Crystal record: Sc4NiCu3 (P4/mmm)

The starting structure is a calculated one from the Alexandria database (agm005938075).

We optimised the atoms and lattice with plane-wave r2SCAN in our DFT code, keeping the symmetry. We then ran the hybrid HSE06 (our DFT code) on the result. For comparison we relaxed it with PBEsol (our DFT code) and the machine-learned potential PET-OMat-S.

Computing times, on virtual CPUs of a shared AMD EPYC server
Method | k-points | One run
r2SCAN (our DFT code) | 11×11×3 | 43 s on 1 CPU
r2SCAN (VASP) | 11×11×3 | not given
PBEsol (our DFT code) | 11×11×3 | 28 s on 1 CPU
r2SCAN (our DFT code, second run) | 11×11×3 | 32 s on 1 CPU
HSE06 (our DFT code) | 10×10×3 | 49 s on 6 CPUs
HISS (our DFT code) | 10×10×3 | 46 s on 6 CPUs
PET-OMat-S | n/a | under 1 s on 1 CPU
One run is the wall time to compute the 8-atom cell from scratch, at fixed geometry with those k-points, plus any analysis of its bands, orbitals and charges, which differs between methods.

The properties listed below are for a state with no moment on Ni. HSE06 tends to make a metal's bands too wide and its moments too large, so a GGA is often nearer to measurement. The density of states is a broadened average over interpolated bands, and can be 20% or more from the value at the Fermi level itself.

Tetragonal, P4/mmm (No. 123), with a = 3.198 Å, c = 12.979 Å
Sc 2g (0, 0, 0.1194), 2g (0, 0, 0.3731)
Ni 1c (1/2, 1/2, 0)
Cu 1d (1/2, 1/2, 1/2), 2h (1/2, 1/2, 0.2469)

At 0 K, PBEsol finds no imaginary vibration at the zone centre.

Property | r2SCAN | HSE06 | PBEsol | PET-OMat-S
Formation energy (eV/atom) | −0.339 | n/a | −0.330 | −0.333
Volume per atom (Å³) | 16.59 | n/a | 16.19 | 16.82
Bulk modulus (GPa) | n/a | n/a | 103 | 91
Density of states at E_F (states/eV per atom) | 0.68 | 0.60 | 0.72 | n/a
Shear modulus (GPa) | n/a | n/a | 45 | 36
Debye temperature from elasticity (K) | n/a | n/a | 376 | 338
Highest phonon at Γ (cm⁻¹) | n/a | n/a | 254 | 243

It has no band gap in r2SCAN. It has none in HSE06 or HISS either.